Relaxed structures: CaB2SiO6

In CaB2SiO6, every Ca atom was replaced by Mg or Ba. Each began in the structure of CaB2SiO6, and the atoms and the lattice relaxed within its symmetry.

CaB2SiO6 (R-3), relaxed in PBEsol (VASP):
{"group": "R-3", "cell": {"a": 4.624, "c": 15.273}, "sites": [["B", "6c", 0, 0, 0.2306], ["Ca", "3a", 0, 0, 0], ["O", "18f", 0.0101, 0.4025, 0.9019], ["Si", "3b", 0, 0, 0.5]]}

CaB2SiO6 (R-3), relaxed in TM (VASP):
{"group": "R-3", "cell": {"a": 4.63, "c": 15.298}, "sites": [["B", "6c", 0, 0, 0.2305], ["Ca", "3a", 0, 0, 0], ["O", "18f", 0.0097, 0.6066, 0.9018], ["Si", "3b", 0, 0, 0.5]]}

MgB2SiO6 (R-3), relaxed in r2SCAN (VASP):
{"group": "R-3", "cell": {"a": 4.487, "c": 14.06}, "sites": [["B", "6c", 0, 0, 0.2391], ["Mg", "3a", 0, 0, 0], ["O", "18f", 0.0104, 0.6319, 0.9081], ["Si", "3b", 0, 0, 0.5]]}

MgB2SiO6 (R-3), relaxed in PBEsol (VASP):
{"group": "R-3", "cell": {"a": 4.499, "c": 14.065}, "sites": [["B", "6c", 0, 0, 0.2387], ["Mg", "3a", 0, 0, 0], ["O", "18f", 0.0105, 0.6322, 0.9081], ["Si", "3b", 0, 0, 0.5]]}

MgB2SiO6 (R-3), relaxed in TM (VASP):
{"group": "R-3", "cell": {"a": 4.495, "c": 14.02}, "sites": [["B", "6c", 0, 0, 0.239], ["Mg", "3a", 0, 0, 0], ["O", "18f", 0.0102, 0.3768, 0.9085], ["Si", "3b", 0, 0, 0.5]]}

BaB2SiO6 (R-3), relaxed in PBEsol (VASP):
{"group": "R-3", "cell": {"a": 4.757, "c": 16.776}, "sites": [["B", "6c", 0, 0, 0.2234], ["Ba", "3a", 0, 0, 0], ["O", "18f", 0.0095, 0.5762, 0.8957], ["Si", "3b", 0, 0, 0.5]]}

BaB2SiO6 (R-3), relaxed in TM (VASP):
{"group": "R-3", "cell": {"a": 4.768, "c": 16.761}, "sites": [["B", "6c", 0, 0, 0.2232], ["Ba", "3a", 0, 0, 0], ["O", "18f", 0.0091, 0.5733, 0.8958], ["Si", "3b", 0, 0, 0.5]]}
